Relaxed structures: ZrNi2P2

In ZrNi2P2, every Zr atom was replaced by La or Hf. Each began in the structure of ZrNi2P2, and the atoms and the lattice relaxed within its symmetry.

ZrNi2P2 (I4/mmm), relaxed in BEEF-vdW (VASP):
{"group": "I4/mmm", "cell": {"a": 3.702, "c": 9.611}, "sites": [["Ni", "4d", 0, 0.5, 0.25], ["P", "4e", 0, 0, 0.3832], ["Zr", "2a", 0, 0, 0]]}

ZrNi2P2 (I4/mmm), relaxed in WC (GPAW):
{"group": "I4/mmm", "cell": {"a": 3.669, "c": 9.516}, "sites": [["Ni", "4d", 0, 0.5, 0.25], ["P", "4e", 0, 0, 0.3819], ["Zr", "2a", 0, 0, 0]]}

ZrNi2P2 (I4/mmm), relaxed in HSEsol (our DFT code):
{"group": "I4/mmm", "cell": {"a": 3.665, "c": 9.282}, "sites": [["Ni", "4d", 0, 0.5, 0.25], ["P", "4e", 0, 0, 0.3813], ["Zr", "2a", 0, 0, 0]]}

LaNi2P2 (I4/mmm), relaxed in BEEF-vdW (VASP):
{"group": "I4/mmm", "cell": {"a": 4.027, "c": 9.611}, "sites": [["La", "2a", 0, 0, 0], ["Ni", "4d", 0, 0.5, 0.25], ["P", "4e", 0, 0, 0.3709]]}

LaNi2P2 (I4/mmm), relaxed in WC (GPAW):
{"group": "I4/mmm", "cell": {"a": 3.974, "c": 9.54}, "sites": [["La", "2a", 0, 0, 0], ["Ni", "4d", 0, 0.5, 0.25], ["P", "4e", 0, 0, 0.369]]}

HfNi2P2 (I4/mmm), relaxed in PBEsol (our DFT code):
{"group": "I4/mmm", "cell": {"a": 3.65, "c": 9.423}, "sites": [["Hf", "2a", 0, 0, 0], ["Ni", "4d", 0, 0.5, 0.25], ["P", "4e", 0, 0, 0.3827]]}

HfNi2P2 (I4/mmm), relaxed in BEEF-vdW (VASP):
{"group": "I4/mmm", "cell": {"a": 3.683, "c": 9.563}, "sites": [["Hf", "2a", 0, 0, 0], ["Ni", "4d", 0, 0.5, 0.25], ["P", "4e", 0, 0, 0.3843]]}

HfNi2P2 (I4/mmm), relaxed in WC (GPAW):
{"group": "I4/mmm", "cell": {"a": 3.661, "c": 9.465}, "sites": [["Hf", "2a", 0, 0, 0], ["Ni", "4d", 0, 0.5, 0.25], ["P", "4e", 0, 0, 0.3827]]}

HfNi2P2 (I4/mmm), relaxed in HSEsol (our DFT code):
{"group": "I4/mmm", "cell": {"a": 3.658, "c": 9.233}, "sites": [["Hf", "2a", 0, 0, 0], ["Ni", "4d", 0, 0.5, 0.25], ["P", "4e", 0, 0, 0.3818]]}

HfNi2P2 (I4/mmm), relaxed in HSE06 (our DFT code):
{"group": "I4/mmm", "cell": {"a": 3.69, "c": 9.283}, "sites": [["Hf", "2a", 0, 0, 0], ["Ni", "4d", 0, 0.5, 0.25], ["P", "4e", 0, 0, 0.3819]]}

LaNi2P2 (I4/mmm), held on the lattice of ZrNi2P2, relaxed in r2SCAN (our DFT code):
{"group": "I4/mmm", "cell": {"a": 3.692, "c": 9.46}, "sites": [["La", "2a", 0, 0, 0], ["Ni", "4d", 0, 0.5, 0.25], ["P", "4e", 0, 0, 0.3744]]}

LaNi2P2 (I4/mmm), held on the lattice of ZrNi2P2, relaxed in PBEsol (our DFT code):
{"group": "I4/mmm", "cell": {"a": 3.662, "c": 9.471}, "sites": [["La", "2a", 0, 0, 0], ["Ni", "4d", 0, 0.5, 0.25], ["P", "4e", 0, 0, 0.3759]]}

LaNi2P2 (I4/mmm), held on the lattice of ZrNi2P2, relaxed in BEEF-vdW (VASP):
{"group": "I4/mmm", "cell": {"a": 3.703, "c": 9.606}, "sites": [["La", "2a", 0, 0, 0], ["Ni", "4d", 0, 0.5, 0.25], ["P", "4e", 0, 0, 0.3771]]}

LaNi2P2 (I4/mmm), held on the lattice of ZrNi2P2, relaxed in WC (GPAW):
{"group": "I4/mmm", "cell": {"a": 3.669, "c": 9.515}, "sites": [["La", "2a", 0, 0, 0], ["Ni", "4d", 0, 0.5, 0.25], ["P", "4e", 0, 0, 0.3758]]}

LaNi2P2 (I4/mmm), held on the lattice of ZrNi2P2, relaxed in HSE06 (our DFT code):
{"group": "I4/mmm", "cell": {"a": 3.693, "c": 9.347}, "sites": [["La", "2a", 0, 0, 0], ["Ni", "4d", 0, 0.5, 0.25], ["P", "4e", 0, 0, 0.3761]]}
